Relaxed structures: Be2Ge2PAs3

In Be2Ge2PAs3, a fraction x of the As atoms was replaced by Bi. Every composition used one cell of 8 atoms with 3 of these sites, and the atoms and the lattice relaxed.

Be2Ge2PAs3 (C2), relaxed in PBEsol+D3(BJ) (GPAW):
{"group": "C2", "cell": {"a": 11.86, "b": 5.287, "c": 5.279, "beta": 116.4}, "sites": [["As", "2a", 0, 0.7734, 0], ["As", "4c", 0.2499, 0.7423, 0.7847], ["Be", "4c", 0.1213, 0.9998, 0.8624], ["Ge", "4c", 0.1236, 0.4858, 0.379], ["P", "2b", 0, 0.2147, 0.5]]}

Be2Ge2PAs3 (C2), relaxed in SCAN+rVV10 (VASP):
{"group": "C2", "cell": {"a": 11.942, "b": 5.329, "c": 5.322, "beta": 116.44}, "sites": [["As", "2a", 0, 0.7702, 0], ["As", "4c", 0.2499, 0.2423, 0.2178], ["Be", "4c", 0.1212, 0.9996, 0.8621], ["Ge", "4c", 0.1239, 0.486, 0.3798], ["P", "2b", 0, 0.2181, 0.5]]}

Be2Ge2PAs3 (C2), relaxed in r2SCAN+D3(BJ) (our DFT code):
{"group": "C2", "cell": {"a": 11.922, "b": 5.321, "c": 5.314, "beta": 116.44}, "sites": [["As", "2a", 0, 0.77, 0], ["As", "4c", 0.2499, 0.7424, 0.7808], ["Be", "4c", 0.1216, 0.9996, 0.8631], ["Ge", "4c", 0.1236, 0.486, 0.379], ["P", "2b", 0, 0.218, 0.5]]}

Be2Ge2PAs3 (C2), relaxed in SCAN0 (VASP):
{"group": "C2", "cell": {"a": 11.895, "b": 5.309, "c": 5.304, "beta": 116.44}, "sites": [["As", "2a", 0, 0.7683, 0], ["As", "4c", 0.25, 0.7422, 0.7793], ["Be", "4c", 0.1216, 0.9992, 0.8632], ["Ge", "4c", 0.1238, 0.4864, 0.379], ["P", "2b", 0, 0.2202, 0.5]]}

Be2Ge2PBiAs2 (C2), relaxed in PBEsol (our DFT code):
{"group": "C2", "cell": {"a": 12.259, "b": 5.487, "c": 5.492, "beta": 116.52}, "sites": [["As", "4c", 0.2494, 0.7395, 0.7783], ["Be", "4c", 0.1314, 0.0184, 0.8476], ["Bi", "2a", 0, 0.7841, 0], ["Ge", "4c", 0.1268, 0.4671, 0.3953], ["P", "2b", 0, 0.2099, 0.5]]}

Be2Ge2PBiAs2 (C2), relaxed in PBEsol+D3(BJ) (GPAW):
{"group": "C2", "cell": {"a": 12.147, "b": 5.438, "c": 5.442, "beta": 116.52}, "sites": [["As", "4c", 0.2494, 0.7397, 0.7793], ["Be", "4c", 0.1312, 0.0181, 0.8483], ["Bi", "2a", 0, 0.7847, 0], ["Ge", "4c", 0.1268, 0.4674, 0.395], ["P", "2b", 0, 0.2089, 0.5]]}

Be2Ge2PBiAs2 (C2), relaxed in SCAN+rVV10 (VASP):
{"group": "C2", "cell": {"a": 12.249, "b": 5.488, "c": 5.49, "beta": 116.59}, "sites": [["As", "4c", 0.2493, 0.7408, 0.7771], ["Be", "4c", 0.1307, 0.0185, 0.8485], ["Bi", "2a", 0, 0.7796, 0], ["Ge", "4c", 0.1269, 0.467, 0.3963], ["P", "2b", 0, 0.2116, 0.5]]}

Be2Ge2PBiAs2 (C2), relaxed in r2SCAN+D3(BJ) (our DFT code):
{"group": "C2", "cell": {"a": 12.241, "b": 5.483, "c": 5.489, "beta": 116.59}, "sites": [["As", "4c", 0.2495, 0.7396, 0.7759], ["Be", "4c", 0.1312, 0.0175, 0.8483], ["Bi", "2a", 0, 0.7821, 0], ["Ge", "4c", 0.1268, 0.4676, 0.3951], ["P", "2b", 0, 0.2124, 0.5]]}

Be2Ge2PBiAs2 (C2), relaxed in SCAN0 (VASP):
{"group": "C2", "cell": {"a": 12.198, "b": 5.468, "c": 5.472, "beta": 116.56}, "sites": [["As", "4c", 0.2495, 0.7406, 0.7745], ["Be", "4c", 0.1306, 0.017, 0.8498], ["Bi", "2a", 0, 0.7779, 0], ["Ge", "4c", 0.1271, 0.4682, 0.3961], ["P", "2b", 0, 0.2146, 0.5]]}

Be2Ge2PBiAs2 (C2), relaxed in HSE06 (our DFT code):
{"group": "C2", "cell": {"a": 12.283, "b": 5.503, "c": 5.508, "beta": 116.57}, "sites": [["As", "4c", 0.2496, 0.7396, 0.7759], ["Be", "4c", 0.1308, 0.0171, 0.8484], ["Bi", "2a", 0, 0.7814, 0], ["Ge", "4c", 0.1268, 0.4681, 0.3949], ["P", "2b", 0, 0.2131, 0.5]]}

Be2Ge2PBi2As (P1), relaxed in PBEsol (our DFT code):
8
Lattice="6.2877 -2.8282 -0.0271 6.2911 2.8358 -0.0283 -2.5071 -0.0026 5.0653" pbc="T T T"
Be 10.597 -0.023 0.881
As 2.615 1.364 1.082
Ge 6.902 -0.269 1.861
P 5.048 -1.615 2.494
Ge 3.264 -0.12 2.949
Bi 7.445 1.367 3.953
Be -0.619 0.263 4.333
Bi 3.783 1.567 5.019

Be2Ge2PBi2As (P1), relaxed in HSE06 (our DFT code):
8
Lattice="6.3042 -2.8372 -0.0321 6.3055 2.8403 -0.0338 -2.5174 -0.0022 5.0784" pbc="T T T"
Be 10.625 -0.028 0.862
As 2.609 1.365 1.098
Ge 6.916 -0.266 1.86
P 5.057 -1.606 2.494
Ge 3.269 -0.118 2.96
Bi 7.47 1.37 3.942
Be -0.623 0.249 4.342
Bi 3.789 1.558 5.031

Be2Ge2PBi3 (C2), relaxed in PBEsol (our DFT code):
{"group": "C2", "cell": {"a": 13.012, "b": 5.833, "c": 5.786, "beta": 116.27}, "sites": [["Be", "4c", 0.1108, 0.0222, 0.8267], ["Bi", "2a", 0, 0.7675, 0], ["Bi", "4c", 0.2488, 0.7429, 0.7941], ["Ge", "4c", 0.1196, 0.4635, 0.3932], ["P", "2b", 0, 0.2192, 0.5]]}

Be2Ge2PBi3 (C2), relaxed in r2SCAN+D3(BJ) (our DFT code):
{"group": "C2", "cell": {"a": 13.01, "b": 5.831, "c": 5.791, "beta": 116.43}, "sites": [["Be", "4c", 0.1112, 0.0215, 0.8271], ["Bi", "2a", 0, 0.7667, 0], ["Bi", "4c", 0.2491, 0.743, 0.7913], ["Ge", "4c", 0.1193, 0.4637, 0.3928], ["P", "2b", 0, 0.2208, 0.5]]}

Be2Ge2PBi3 (C2), relaxed in HSE06 (our DFT code):
{"group": "C2", "cell": {"a": 13.04, "b": 5.846, "c": 5.807, "beta": 116.42}, "sites": [["Be", "4c", 0.1116, 0.021, 0.8277], ["Bi", "2a", 0, 0.7667, 0], ["Bi", "4c", 0.2491, 0.7427, 0.7904], ["Ge", "4c", 0.1193, 0.4644, 0.392], ["P", "2b", 0, 0.2213, 0.5]]}
